Relaxed structures: K2PtSeS

Biaxial strain was applied to K2PtSeS in the (001) plane. Positive strain is tensile. Indices refer to the conventional cell of the ordered crystal (Pmmm). The atoms and the rest of the lattice relaxed, so that the only stress is the imposed one.

K2PtSeS (Pmmm), relaxed in LDA (VASP):
{"group": "Pmmm", "cell": {"a": 3.651, "b": 7.013, "c": 9.337}, "sites": [["K", "2r", 0, 0.5, 0.2036], ["K", "2s", 0.5, 0, 0.3093], ["Pt", "1a", 0, 0, 0], ["Pt", "1h", 0.5, 0.5, 0.5], ["S", "2n", 0, 0.2856, 0.5], ["Se", "2o", 0.5, 0.2314, 0]]}

K2PtSeS (Pmmm), relaxed in PBE (CP2K):
{"group": "Pmmm", "cell": {"a": 3.736, "b": 7.319, "c": 9.774}, "sites": [["K", "2r", 0, 0.5, 0.2056], ["K", "2s", 0.5, 0, 0.3066], ["Pt", "1a", 0, 0, 0], ["Pt", "1h", 0.5, 0.5, 0.5], ["S", "2n", 0, 0.2901, 0.5], ["Se", "2o", 0.5, 0.2269, 0]]}

K2PtSeS (Pmmm), -0.8% biaxial strain in the (001) plane, relaxed in LDA (VASP):
{"group": "Pmmm", "cell": {"a": 3.622, "b": 6.957, "c": 9.385}, "sites": [["K", "2r", 0, 0.5, 0.2049], ["K", "2s", 0.5, 0, 0.3083], ["Pt", "1a", 0, 0, 0], ["Pt", "1h", 0.5, 0.5, 0.5], ["S", "2n", 0, 0.283, 0.5], ["Se", "2o", 0.5, 0.2343, 0]]}

K2PtSeS (Pmmm), -1.6% biaxial strain in the (001) plane, relaxed in LDA (VASP):
{"group": "Pmmm", "cell": {"a": 3.593, "b": 6.9, "c": 9.434}, "sites": [["K", "2r", 0, 0.5, 0.2065], ["K", "2s", 0.5, 0, 0.3071], ["Pt", "1a", 0, 0, 0], ["Pt", "1h", 0.5, 0.5, 0.5], ["S", "2n", 0, 0.2802, 0.5], ["Se", "2o", 0.5, 0.2373, 0]]}

K2PtSeS (Pmmm), -2.4% biaxial strain in the (001) plane, relaxed in LDA (VASP):
{"group": "Pmmm", "cell": {"a": 3.564, "b": 6.844, "c": 9.485}, "sites": [["K", "2r", 0, 0.5, 0.208], ["K", "2s", 0.5, 0, 0.3059], ["Pt", "1a", 0, 0, 0], ["Pt", "1h", 0.5, 0.5, 0.5], ["S", "2n", 0, 0.2774, 0.5], ["Se", "2o", 0.5, 0.2404, 0]]}

K2PtSeS (Pmmm), -2.4% biaxial strain in the (001) plane, relaxed in PBE (CP2K):
{"group": "Pmmm", "cell": {"a": 3.647, "b": 7.145, "c": 9.885}, "sites": [["K", "2r", 0, 0.5, 0.2086], ["K", "2s", 0.5, 0, 0.3046], ["Pt", "1a", 0, 0, 0], ["Pt", "1h", 0.5, 0.5, 0.5], ["S", "2n", 0, 0.2826, 0.5], ["Se", "2o", 0.5, 0.2354, 0]]}

K2PtSeS (Pmmm), -2.4% biaxial strain in the (001) plane, other dimensions held, relaxed in LDA (VASP):
{"group": "Pmmm", "cell": {"a": 3.564, "b": 6.844, "c": 9.337}, "sites": [["K", "2r", 0, 0.5, 0.207], ["K", "2s", 0.5, 0, 0.3067], ["Pt", "1a", 0, 0, 0], ["Pt", "1h", 0.5, 0.5, 0.5], ["S", "2n", 0, 0.2776, 0.5], ["Se", "2o", 0.5, 0.24, 0]]}
